Monoclinic TiSnS2Te2 from first principles

TiSnS2Te2 was built from WSnS2Te2 (C2; itself made from SnS2 by substitution) by replacing W by Ti.

How was it computed?
Structure relaxed by HSE06 in our DFT code. Relaxed separately: r2SCAN (our DFT code) and the machine-learned potential PET-OMat-S.

Computing times, on virtual CPUs of a shared AMD EPYC server
Method | k-points | One run
HSE06 (our DFT code) | 5×5×6 | 1.7 min on 4 CPUs
HSE06 (VASP) | 2×2×3 | not given
r2SCAN (our DFT code) | 5×5×6 | 82 s on 1 CPU
TM (VASP) | 5×5×6 | not given
B3LYP (our DFT code) | 3×3×3 | 63 s on 1 CPU
PET-OMat-S | n/a | under 1 s on 1 CPU
PBEsol+DMFT (w2dynamics) | 6×6×6 | not given
One run is the wall time to compute the 6-atom cell from scratch, at fixed geometry with those k-points, plus any analysis of its bands, orbitals and charges, which differs between methods. Semilocal runs correct the energies, forces and stresses of HSE06 (VASP) for a coarse k-mesh, and a single run's time leaves them out. DMFT's k-points and times are for primitive cells, which can have fewer atoms, and one run covers its bands and all the iterations of its loop.

The cell's proportions changed by 38% as it relaxed. Spin-orbit coupling is left out of the properties listed below, though the crystal holds Te. The formation energy's elemental references include the S8 molecule.

Where are the atoms?
The crystal is monoclinic, C2 (No. 5), with a = 9.028 Å, b = 11.695 Å, c = 6.241 Å, β = 133.2°. Its sites are S 4c (0.176, 0.0926, 0.431); Sn 2a (0, 0.2147, 0); Te 4c (0.253, 0.8279, 0.033); Ti 2b (0, 0.1944, 1/2).

What does the calculation predict?
Property | HSE06 | r2SCAN | PET-OMat-S
Band gap (eV) | 1.80 | 1.11 | n/a
Formation energy (eV/atom) | −0.583 | −0.600 | −0.489
Volume per atom (Å³) | 40.01 | 36.05 | 39.13
Bulk modulus (GPa) | n/a | n/a | 5
Harmonic-mean electron mass (m_e) | n/a | 1.044 | n/a

In HSE06 the gap is nearly direct; the valence edge is mainly Te p. PBEsol in our DFT code disagrees on the harmonic-mean electron mass, giving 0.674 m_e. Local-orbital PBEsol in the program CP2K disagrees on the band gap, giving 0.58 eV. Dynamical mean-field theory (PBEsol+DMFT in w2dynamics; U = 3.7 eV and J = 0.57 eV on Ti d; a static U of 3 eV on S p and 2 eV on Te p) describes the paramagnet at 600 K. Such results depend on U and J, and a gap is typically 0.6 eV off. The paramagnet is an insulator, whose states are 4% Ti d just below the gap and 76% just above. It has a gap of about 1.1 eV and no large unscreened d moment.

What is known of its stability?
At 0 K, PBEsol in our DFT code finds a vibration that is very soft or unstable.